Crystal record: CdSc2S4 (I-4)

CdSc2S4 was modelled from CdAl2S4 (I-4) by replacing Al by Sc.

Method
VASP relaxed the cell in LDA, with PBE PAW potentials (S, Sc_sv, Cd), a 450 eV cutoff, Gaussian smearing of 0.02 eV. A copy was also relaxed with the machine-learned potential PET-MAD-S 1.6.

Computing times, on virtual CPUs of a shared server
Method | k-points | One run
LDA (VASP) | 6×6×6 | 4.4 min on 1 CPU
PET-MAD-S 1.6 | n/a | 1.1 s on 1 CPU
One run is the wall time to compute the 7-atom cell from scratch, at fixed geometry with those k-points, plus any analysis of its bands, orbitals and charges, which differs between methods.

The formation energy's elemental references include the S8 molecule. In LDA, the valence edge lies off the points of symmetry and was only roughly located, which at times puts the hole mass 10% or more off.

Structure
The crystal is tetragonal (I-4). Its primitive cell in extended XYZ format, in Å:
7
Lattice="-2.772 2.772 5.5801 2.772 -2.772 5.5801 2.772 2.772 -5.5801" pbc="T T T"
Sc 0 2.772 2.79
Sc 0 0 5.58
S 1.377 4.07 -1.482
S 1.395 -1.298 4.098
S 1.298 1.395 7.062
S 1.474 1.377 1.482
Cd 0 0 0

Sc has 4 S at 2.41 Å; Cd has 4 S at 2.50 Å.

Stability
At 0 K, PET-MAD-S 1.6 finds no imaginary vibration in a supercell of 56 atoms.

Properties
Property | Method and value
Band gap (eV) | LDA gives 2.17
Formation energy (eV/atom) | LDA gives −1.388, PET-MAD-S 1.6 gives −1.588
Volume per atom (Å³) | LDA gives 24.50, PET-MAD-S 1.6 gives 26.75
Bulk modulus (GPa) | PET-MAD-S 1.6 gives 27
Harmonic-mean electron mass (m_e) | LDA gives 1.290
Harmonic-mean hole mass (m_e) | LDA gives 2.17

In LDA the gap is indirect; the valence edge is mainly S p; the conduction edge is mainly Sc d.

Experiment
A sample of this composition has been made, with a cell that fits Fd-3m (quoted by Brik et al., 2014).